Relaxed structures: TeSe5

Biaxial strain was applied to TeSe5 in the (010) plane. Positive strain is tensile. Indices refer to the conventional cell of the ordered crystal (C2). The atoms and the rest of the lattice relaxed, so that the only stress is the imposed one.

TeSe5 (C2), +0.5% biaxial strain in the (010) plane, relaxed in PBEsol (VASP):
{"group": "C2", "cell": {"a": 12.704, "b": 4.049, "c": 7.147, "beta": 123.66}, "sites": [["Se", "2b", 0, 0.0664, 0.5], ["Se", "4c", 0.1629, 0.7045, 0.7885], ["Se", "4c", 0.1727, 0.1998, 0.2957], ["Te", "2a", 0, 0.6249, 0]]}

TeSe5 (C2), +1% biaxial strain in the (010) plane, relaxed in PBEsol (VASP):
{"group": "C2", "cell": {"a": 12.767, "b": 4.03, "c": 7.182, "beta": 123.66}, "sites": [["Se", "2a", 0, 0.4003, 0], ["Se", "4c", 0.1627, 0.0379, 0.2877], ["Se", "4c", 0.1731, 0.5326, 0.7943], ["Te", "2b", 0, 0.9587, 0.5]]}

TeSe5 (C2), +1.5% biaxial strain in the (010) plane, relaxed in PBEsol (VASP):
{"group": "C2", "cell": {"a": 12.83, "b": 4.011, "c": 7.218, "beta": 123.66}, "sites": [["Se", "2a", 0, 0.4008, 0], ["Se", "4c", 0.1625, 0.0378, 0.287], ["Se", "4c", 0.1736, 0.5322, 0.7929], ["Te", "2b", 0, 0.9591, 0.5]]}

TeSe5 (C2), +1.5% biaxial strain in the (010) plane, other dimensions held, relaxed in PBEsol (VASP):
{"group": "C2", "cell": {"a": 12.83, "b": 4.07, "c": 7.218, "beta": 123.66}, "sites": [["Se", "2a", 0, 0.396, 0], ["Se", "4c", 0.1626, 0.0398, 0.2862], ["Se", "4c", 0.173, 0.535, 0.7925], ["Te", "2b", 0, 0.9545, 0.5]]}
